Relaxed structures: La6SnO12

One point defect at a time was put into La6SnO12: La vacancy; O interstitial. The perfect cell has 38 atoms. Its lattice was held, and the atoms relaxed.

La6SnO12 (R-3), relaxed in PBEsol:
{"group": "R-3", "cell": {"a": 10.351, "c": 9.796}, "sites": [["La", "18f", 0.0515, 0.7927, 0.6536], ["O", "18f", 0.039, 0.8117, 0.4045], ["O", "18f", 0.0423, 0.8483, 0.894], ["Sn", "3a", 0, 0, 0]]}

A neutral La vacancy in La6SnO12 (R-3), 38-atom cell, relaxed in PBEsol:
37
Lattice="5.1754 2.988 -6.5306 -5.1754 2.988 -6.5306 0 5.9761 6.5306" pbc="T T T"
O -0.687 7.892 -9.638
O -1.341 4.281 -9.083
O 2.176 5.566 -9.089
O 1.592 7.634 -7.361
O -2.382 6.166 -7.342
O 0.8 3.871 -7.2
La -1.582 4.136 -6.652
La 2.379 5.517 -6.639
O 3.383 3.349 -5.511
O -3.874 4.403 -5.537
O 0.691 10.489 -5.346
O -1.204 4.562 -4.283
O 1.772 5.592 -4.28
O -0.559 7.725 -4.064
La -0.795 2.264 -3.399
La -2.727 8.505 -3.385
La 3.565 7.069 -3.294
La -3.496 4.789 -3.174
Sn 0.01 5.926 -3.232
La 2.785 3.444 -3.125
La 0.808 9.6 -3.117
O 0.545 4.2 -2.24
O -1.776 6.367 -2.215
O 1.282 7.23 -2.176
O 3.896 7.966 -1.153
O -3.39 8.632 -1.075
O -0.591 1.838 -0.997
Sn 0.029 0.087 0.007
La 0.753 3.669 0.134
La -2.552 6.465 0.135
La 1.7 7.774 0.101
O -0.813 7.97 0.678
O -1.442 4.295 0.798
O 1.792 5.608 0.845
O -2.154 6.29 2.546
O 1.445 7.725 2.548
O 0.769 3.924 2.657

A neutral La vacancy in La6SnO12 (R-3), 38-atom cell, relaxed in r2SCAN:
37
Lattice="5.2152 3.011 -6.5829 -5.2152 3.011 -6.5829 0 6.022 6.5829" pbc="T T T"
O -0.687 7.963 -9.726
O -1.345 4.312 -9.159
O 2.189 5.607 -9.168
O -2.393 6.22 -7.399
O 1.601 7.7 -7.424
O 0.812 3.899 -7.25
La -1.589 4.176 -6.701
La 2.398 5.559 -6.692
O 3.436 3.37 -5.559
O -3.914 4.417 -5.583
O 0.679 10.579 -5.394
O -1.196 4.615 -4.315
O 1.764 5.635 -4.318
O -0.576 7.75 -4.092
La -0.797 2.283 -3.423
La -2.756 8.578 -3.407
Sn 0.019 5.964 -3.257
La 3.584 7.128 -3.317
La -3.513 4.821 -3.204
La 2.816 3.472 -3.149
La 0.809 9.67 -3.142
O 0.539 4.251 -2.254
O -1.758 6.421 -2.237
O 1.279 7.266 -2.192
O 3.943 8.033 -1.154
O -3.44 8.704 -1.082
O -0.581 1.829 -1.005
Sn 0.032 0.088 0.005
La 0.759 3.695 0.128
La -2.579 6.524 0.136
La 1.718 7.827 0.101
O -0.825 8.031 0.679
O -1.456 4.333 0.797
O 1.795 5.651 0.857
O -2.173 6.338 2.57
O 1.456 7.795 2.575
O 0.765 3.953 2.683

A neutral O interstitial in La6SnO12 (R-3), 38-atom cell, relaxed in PBEsol:
39
Lattice="5.1754 2.988 -6.5306 -5.1754 2.988 -6.5306 0 5.9761 6.5306" pbc="T T T"
O -1.451 4.227 -9.089
O -0.763 8.003 -9.073
O 2.201 5.58 -9.034
O 0.288 5.219 -7.626
O 0.68 3.998 -7.172
O -2.208 6.328 -7.205
O 1.448 7.729 -7.193
La -1.837 4.106 -6.569
La 2.537 5.6 -6.56
La -0.788 8.261 -6.643
Sn 5.13 2.986 -6.504
O 3.335 3.372 -5.478
O 0.547 10.212 -5.466
O -4.005 4.346 -5.431
O -1.25 4.614 -4.286
O 1.807 5.624 -4.278
O -0.551 7.712 -4.306
La -0.8 2.321 -3.37
La -2.772 8.488 -3.371
La 3.584 7.135 -3.33
Sn -0.003 5.986 -3.25
La 0.787 9.606 -3.23
La 2.74 3.476 -3.12
La -3.573 4.857 -3.089
O 0.564 4.261 -2.206
O -1.789 6.367 -2.216
O 1.21 7.38 -2.199
O -0.559 1.762 -1.007
O 3.921 7.587 -0.997
O -3.45 8.571 -1.022
La -2.385 6.457 0.138
La 0.819 3.715 0.161
La 1.636 7.774 0.157
O -1.323 4.334 0.738
O 2.169 5.663 0.713
O -0.75 8.06 0.66
O 0.795 3.964 2.628
O -2.167 6.343 2.581
O 1.338 7.676 2.605

A neutral O interstitial in La6SnO12 (R-3), 38-atom cell, relaxed in r2SCAN:
39
Lattice="5.2152 3.011 -6.5829 -5.2152 3.011 -6.5829 0 6.022 6.5829" pbc="T T T"
O -1.462 4.253 -9.171
O 2.214 5.621 -9.103
O -0.773 8.06 -9.149
O 0.307 5.272 -7.671
O -2.223 6.369 -7.26
O 1.461 7.801 -7.252
O 0.682 4.039 -7.23
La -0.79 8.318 -6.696
Sn 5.168 3.007 -6.555
La -1.858 4.137 -6.623
La 2.56 5.642 -6.601
O 3.382 3.394 -5.523
O -4.047 4.356 -5.473
O 0.538 10.312 -5.506
O -1.247 4.667 -4.319
O 1.798 5.669 -4.312
O -0.546 7.748 -4.343
La -0.801 2.341 -3.393
La 3.61 7.194 -3.352
La -2.796 8.547 -3.397
Sn -0.001 6.031 -3.277
La 0.786 9.678 -3.261
La 2.766 3.5 -3.148
La -3.603 4.895 -3.115
O 0.563 4.316 -2.224
O -1.779 6.414 -2.237
O 1.204 7.421 -2.219
O -0.556 1.755 -1.011
O 3.965 7.665 -1.007
O -3.498 8.642 -1.028
La -2.401 6.509 0.137
La 0.823 3.744 0.158
La 1.652 7.83 0.155
O -1.33 4.365 0.741
O 2.185 5.71 0.712
O -0.756 8.127 0.657
O -2.185 6.391 2.604
O 1.339 7.735 2.63
O 0.802 3.992 2.65
